Relaxed structures: CdAl2S4

In CdAl2S4 at 4 GPa, every S atom was replaced by O or Te. Each began in the structure of CdAl2S4, and the atoms and the lattice relaxed at 4 GPa within its symmetry.

CdAl2O4 (I-4), at 4 GPa, relaxed in PBEsol (GPAW):
{"group": "I-4", "cell": {"a": 4.779, "c": 7.887}, "sites": [["Al", "2b", 0, 0, 0.5], ["Al", "2c", 0, 0.5, 0.25], ["Cd", "2a", 0, 0, 0], ["O", "8g", 0.1757, 0.7473, 0.3757]]}

CdAl2Te4 (I-4), at 4 GPa, relaxed in PBEsol (GPAW):
{"group": "I-4", "cell": {"a": 5.899, "c": 11.499}, "sites": [["Al", "2b", 0, 0, 0.5], ["Al", "2c", 0, 0.5, 0.25], ["Cd", "2a", 0, 0, 0], ["Te", "8g", 0.213, 0.263, 0.6429]]}
